Relaxed structures: GeSi2C2Sn

The amount of N in GeSi2C2Sn was varied, by putting it in place of one C atom (next to 1 Si) in cells of 24 and 12 atoms. In each cell the atoms and the lattice relaxed.

N substituting for C (next to 1 Si) in GeSi2C2Sn (P3m1), 12.5% N, relaxed in PBE (VASP):
{"group": "P3m1", "cell": {"a": 7.041, "c": 8.815}, "sites": [["C", "1b", "1/3", "2/3", 0.017], ["C", "3d", 0.331, 0.1655, 0.0173], ["C", "3d", 0.5002, 0.0003, 0.2911], ["Ge", "1c", "2/3", "1/3", 0.6806], ["Ge", "3d", 0.1665, 0.3331, 0.6818], ["N", "1a", 0, 0, 0.2824], ["Si", "1a", 0, 0, 0.0772], ["Si", "1b", "1/3", "2/3", 0.8009], ["Si", "3d", 0.0018, 0.5009, 0.079], ["Si", "3d", 0.3342, 0.1671, 0.8009], ["Sn", "1c", "2/3", "1/3", 0.382], ["Sn", "3d", 0.1682, 0.3363, 0.3832]]}

N substituting for C (next to 1 Si) in GeSi2C2Sn (P3m1), 25% N, relaxed in PBE (VASP):
12
Lattice="3.4022 0 0 -1.7011 2.9464 0 0 0 20.2708" pbc="T T T"
Si 0 1.964 0.206
N 0 1.964 1.95
Sn 1.701 0.982 3.109
Ge 1.701 0.982 7.54
Si 0 0 9.044
C 0 0 10.956
Si 0 1.964 11.517
C 0 1.964 13.394
Sn 1.701 0.982 14.22
Ge 1.701 0.982 16.856
Si 0 0 18.001
C 0 0 19.9
